Relaxed structures: SrMg2Sn2

Superlattices of SrMg2Sn2 and SrMg2Ge2 were built with (001) interfaces. Each has n planes of Sn and then n of Ge, and n was varied. Indices refer to the conventional cell of the ordered crystal (I4/mmm). Each stands free: its atoms and lattice relaxed, so the two kinds of layer share one in-plane lattice. The two pure crystals are given unstrained, in the same structure.

SrMg2Sn2 (I4/mmm), relaxed in PBEsol (VASP):
{"group": "I4/mmm", "cell": {"a": 4.715, "c": 12.389}, "sites": [["Mg", "4d", 0, 0.5, 0.25], ["Sn", "4e", 0, 0, 0.3848], ["Sr", "2a", 0, 0, 0]]}

SrMg2SnGe (I4mm), 1 + 1 superlattice, relaxed in PBEsol (VASP):
{"group": "I4mm", "cell": {"a": 4.602, "c": 11.92}, "sites": [["Ge", "2a", 0, 0, 0.3817], ["Mg", "4b", 0, 0.5, 0.2555], ["Sn", "2a", 0, 0, 0.6093], ["Sr", "2a", 0, 0, 0.9981]]}

SrMg2SnGe (P4/mmm), 2 + 2 superlattice, relaxed in PBEsol (VASP):
{"group": "P4/mmm", "cell": {"a": 4.596, "c": 11.938}, "sites": [["Ge", "2g", 0, 0, 0.3935], ["Mg", "4i", 0, 0.5, 0.266], ["Sn", "2h", 0.5, 0.5, 0.1201], ["Sr", "1a", 0, 0, 0], ["Sr", "1d", 0.5, 0.5, 0.5]]}

SrMg2SnGe (I4mm), 3 + 3 superlattice, relaxed in r2SCAN (VASP):
{"group": "I4mm", "cell": {"a": 4.635, "c": 35.791}, "sites": [["Ge", "2a", 0, 0, 0.133], ["Ge", "2a", 0, 0, 0.2048], ["Ge", "2a", 0, 0, 0.789], ["Mg", "4b", 0, 0.5, 0.0908], ["Mg", "4b", 0, 0.5, 0.2473], ["Mg", "4b", 0, 0.5, 0.4137], ["Sn", "2a", 0, 0, 0.4617], ["Sn", "2a", 0, 0, 0.5426], ["Sn", "2a", 0, 0, 0.8658], ["Sr", "2a", 0, 0, 0.0021], ["Sr", "2a", 0, 0, 0.3282], ["Sr", "2a", 0, 0, 0.6692]]}

SrMg2SnGe (I4mm), 3 + 3 superlattice, relaxed in PBEsol (VASP):
{"group": "I4mm", "cell": {"a": 4.594, "c": 35.851}, "sites": [["Ge", "2a", 0, 0, 0.1336], ["Ge", "2a", 0, 0, 0.2044], ["Ge", "2a", 0, 0, 0.7895], ["Mg", "4b", 0, 0.5, 0.0909], ["Mg", "4b", 0, 0.5, 0.2471], ["Mg", "4b", 0, 0.5, 0.4138], ["Sn", "2a", 0, 0, 0.4622], ["Sn", "2a", 0, 0, 0.5423], ["Sn", "2a", 0, 0, 0.8652], ["Sr", "2a", 0, 0, 0.0022], ["Sr", "2a", 0, 0, 0.3279], ["Sr", "2a", 0, 0, 0.6691]]}

SrMg2Ge2 (I4/mmm), relaxed in PBEsol (VASP):
{"group": "I4/mmm", "cell": {"a": 4.483, "c": 11.45}, "sites": [["Ge", "4e", 0, 0, 0.3883], ["Mg", "4d", 0, 0.5, 0.25], ["Sr", "2a", 0, 0, 0]]}
